Relaxed structures: Mg3CdZn2O6

In Mg3CdZn2O6, a fraction x of the Cd atoms was replaced by Hg. Every composition used one cell of 24 atoms with 2 of these sites, and the atoms and the lattice relaxed.

Mg3HgZn2O6 (P1), relaxed in PBEsol (VASP):
24
Lattice="0.024 -3.2959 -5.2988 -0.0233 -3.2966 5.2992 -8.7139 1.649 0.0384" pbc="T T T"
O -1.672 -3.297 -3.338
O -5.112 -1.646 -3.349
Hg -3.777 -3.293 -2.635
Mg -6.897 -1.647 -2.625
Zn -0.855 -1.649 -2.623
O -0.951 -4.945 -0.646
O -6.811 -1.647 -0.636
O -0.951 -1.649 -0.646
O -3.841 -3.295 -0.357
O -3.841 0.001 -0.357
Mg -4.906 -4.943 0.013
Zn -7.755 -3.296 0.029
Mg -1.871 -3.297 -0.018
Mg -4.907 -1.647 0.013
Zn -7.755 0.001 0.029
Mg -1.871 0 -0.018
O -5.135 -1.647 1.95
O -7.766 -3.296 2.016
O -1.696 -3.298 1.961
O -7.767 0 2.016
Hg -3.8 -3.294 2.664
Mg -6.921 -1.648 2.674
Zn -0.879 -1.65 2.676
O -6.835 -1.648 4.663
